Relaxed structures: TaNbN2

In TaNbN2, every N atom was replaced by C or P. Each began in the structure of TaNbN2, and the atoms and the lattice relaxed within its symmetry.

TaNbC2 (P-6m2), relaxed in PBEsol (GPAW):
{"group": "P-6m2", "cell": {"a": 3.69, "c": 4.373}, "sites": [["C", "1a", 0, 0, 0], ["C", "1d", "1/3", "2/3", 0.5], ["Nb", "1b", 0, 0, 0.5], ["Ta", "1c", "1/3", "2/3", 0]]}

TaNbC2 (P3m1), held on the lattice of TaNbN2, relaxed in PBEsol (GPAW):
{"group": "P3m1", "cell": {"a": 3.136, "c": 6.011}, "sites": [["C", "1b", "1/3", "2/3", 0.3653], ["C", "1c", "2/3", "1/3", 0.8649], ["Nb", "1b", "1/3", "2/3", 0.0202], ["Ta", "1c", "2/3", "1/3", 0.5195]]}
